Tetragonal Ta2NbSb from first principles

The starting structure is a calculated one from the Open Quantum Materials Database.

Method
Structure relaxed by r2SCAN in our DFT code. Also run on that structure: the hybrid HSE06 (our DFT code). Relaxed separately: PBEsol (our DFT code).

Computing times, on virtual CPUs of a shared AMD EPYC server
Method | k-points | One run
r2SCAN (our DFT code) | 8×8×8 | 94 s on 1 CPU
PBEsol (our DFT code) | 8×8×8 | 49 s on 1 CPU
SCAN (GPAW) | 8×8×8 | not given
HSE06 (our DFT code) | 7×7×7 | 50 s on 8 CPUs
HSE03+SOC (our DFT code) | 7×7×7 | 3.2 min on 16 CPUs
One run is the wall time to compute the 8-atom cell from scratch, at fixed geometry with those k-points, plus any analysis of its bands, orbitals and charges, which differs between methods.

The resistivity is only the part that phonons cause in a perfect, ordered crystal, by the Boltzmann equation with harmonic phonons and no thermal expansion. In tests, half of 74 compounds measured 1.1 to 2 times r2SCAN's value, or 1.2 to 2.1 times PBEsol's, in part from their defects. A quarter measured more, carbides often several times as much, and a few about a third less than was computed. Spin-orbit coupling is left out, and can matter with Ta: in tests with Ta, W, Re, Ir and Pt, leaving it out put the resistivity 4 to 36% low. The mean over directions is the inverse of the mean conductivity, and is near a polycrystal's value. HSE06 tends to make a metal's bands too wide and its moments too large, so a GGA is often nearer to measurement. The density of states is a broadened average over interpolated bands, and can be 20% or more from the value at the Fermi level itself.

Structure
{"space_group": "P42/mmc (No. 131)", "abc_angstrom": [5.284, 5.284, 5.252], "angles": [90, 90, 90], "sites": [["Nb", "2f", 0.5, 0.5, 0.25], ["Sb", "2c", 0, 0.5, 0], ["Ta", "4j", 0.2493, 0, 0]]}

Properties
Property | r2SCAN | HSE06 | PBEsol
Formation energy (eV/atom) | −0.226 | n/a | −0.212
Volume per atom (Å³) | 18.33 | n/a | 17.97
Resistivity from phonons at 300 K (mean over directions), in μΩ cm | 59.7 | n/a | 51.9
Bulk modulus (GPa) | n/a | n/a | 197
Density of states at E_F (states/eV per atom) | 0.42 | 0.27 | 0.46

It has no band gap in r2SCAN, and the states at the Fermi level are mainly Ta d and Nb d. It has none in HSE06 or HSE03+SOC either.

Stability
At 0 K, r2SCAN finds no imaginary vibration in a supercell of 64 atoms.